Relaxed structures: B4AlSbAs4

Shear strain was applied to B4AlSbAs4 between [010] and [001]. The strain is the decrease of the right angle between them, in hundredths of a radian. Indices refer to the conventional cell of the ordered crystal (Cm). Only the atoms relaxed in the strained cells.

B4AlSbAs4 (Cm), +1.5% shear strain between [010] and [001], relaxed in PBE (VASP):
10
Lattice="3.5776 0.0268 0 -0.0385 -5.1344 0.0001 -1.8084 -2.6192 -9.0199" pbc="T T T"
As -0.047 -6.12 -8.958
B -0.038 -5.129 -7.085
As 1.755 -3.93 -7.021
As -0.05 -6.505 -5.467
B 1.771 -2.557 -5.44
B -0.039 -5.338 -3.72
Sb 1.752 -3.942 -3.606
As -0.015 -1.374 -1.997
B 1.772 -2.517 -1.796
Al -0.025 -5.086 -0.01

B4AlSbAs4 (Cm), +3% shear strain between [010] and [001], relaxed in PBE (VASP):
10
Lattice="3.5776 0.0536 0 -0.077 -5.1344 0.0001 -1.8279 -2.6326 -9.0199" pbc="T T T"
As -0.095 -6.12 -8.958
B -0.075 -5.129 -7.085
As 1.721 -3.916 -7.021
As -0.1 -6.505 -5.467
B 1.753 -2.544 -5.44
B -0.077 -5.338 -3.72
Sb 1.715 -3.928 -3.606
As -0.031 -1.374 -1.997
B 1.755 -2.504 -1.795
Al -0.049 -5.086 -0.01

B4AlSbAs4 (Cm), +4.5% shear strain between [010] and [001], relaxed in PBE (VASP):
10
Lattice="3.5776 0.0805 0 -0.1156 -5.1344 0.0001 -1.8475 -2.646 -9.0199" pbc="T T T"
As -0.142 -6.12 -8.958
B -0.113 -5.13 -7.086
As 1.686 -3.902 -7.022
As -0.15 -6.504 -5.467
B 1.735 -2.532 -5.44
B -0.115 -5.339 -3.72
Sb 1.678 -3.914 -3.606
As -0.046 -1.373 -1.997
B 1.739 -2.49 -1.795
Al -0.074 -5.087 -0.01
